Magnetic moments of NaSr4V3O12 (Im-3m)

The starting structure is that of NaBa4Bi3O12 (Im-3m), with Bi replaced by V, and Ba replaced by Sr.

Method
VASP relaxed the atoms and the lattice in PBE+U, with PBE PAW potentials (O, Na_pv, V_pv, Sr_sv), a 520 eV cutoff, Gaussian smearing of 0.05 eV, U = 3.25 eV on V d and 4×4×4 k-points along the computed cell's own vectors. r2SCAN was run once at that geometry, with no U, from the same starting spins. The spins are collinear and spin–orbit coupling is left out, so no moment has an orbital part. An atom's moment is the part within a sphere round it, so the atoms' moments needn't add up to the cell's.

Computing times, on virtual CPUs of a shared server
Method | k-points | Work | Runs | Total CPU time
PBE+U (VASP) | 4×4×4 | 1 cell of 20 atoms, relaxed | 3 | 26 min
r2SCAN (VASP) | 4×4×4 | 1 cell of 20 atoms, fixed geometry | 1 | 22 min
A total includes any relaxation, mostly from another method's geometry, and further runs for band edges, spin states, other properties or references, whose cells and meshes can differ.

A machine-learned potential finds that the relaxed structure, once disturbed, distorts and gains about 69 meV per atom or more. The PBE+U formation energy is against the pure elements, each relaxed by the same method but with no U on V. It includes the fitted corrections of Wang et al. (2021) that the Materials Project uses: −0.687 eV for each O and −1.700 eV for each V. In a test on known compounds, such values lay typically 0.05 eV per atom from measured enthalpies, and over 0.18 in one case of ten. It doesn't show whether the crystal is stable against other compounds.

Structure
The crystal is cubic (Im-3m). Its 20-atom cell in extended XYZ format, in Å:
20
Lattice="-3.9592 3.9592 3.9592 3.9592 -3.9592 3.9592 3.9592 3.9592 -3.9592" pbc="T T T"
O 0 0 5.746
O 3.959 1.98 0
O 0 2.172 0
O 1.98 0 3.959
O 0 3.959 1.98
O 0 1.98 3.959
O 5.746 0 0
O 2.172 0 0
O 0 0 2.172
O 3.959 0 1.98
O 1.98 3.959 0
O 0 5.746 0
Na 0 0 0
V 0 3.959 0
V 0 0 3.959
V 3.959 0 0
Sr 1.98 -1.98 1.98
Sr -1.98 1.98 1.98
Sr 1.98 1.98 1.98
Sr 1.98 1.98 -1.98

Spin moments in μB, in the same order of atoms:
PBE+U: 0.00 0.00 0.00 0.00 0.00 0.00 0.00 0.00 0.00 0.00 0.00 0.00 0.00 0.00 0.00 0.00 0.00 0.00 0.00 0.00
r2SCAN: 0.00 0.00 0.00 0.00 0.00 0.00 0.00 0.00 0.00 0.00 0.00 0.00 0.00 0.00 0.00 0.00 0.00 0.00 0.00 0.00

Results
Property | Method and value
Net spin moment of the 20-atom cell | PBE+U gives 0.00 μB, r2SCAN gives 0.00 μB
Formation energy | PBE+U gives −2.765 eV/atom
Volume | PBE+U gives 12.41 Å³ per atom

In PBE+U the state given has no atom with a moment of 0.1 μB or more, and a gap at the computed k-points. Its spins started with sizes of 3 μB on V. The crystal was first relaxed from a start with parallel spins, and one other pattern of signs was then tried at that geometry. That ended with much the same moments as the first. An order that wasn't tried may lie lower. The relaxation kept the symmetry of the atoms and their starting spins. Any distortions of under 0.02 Å were then averaged out.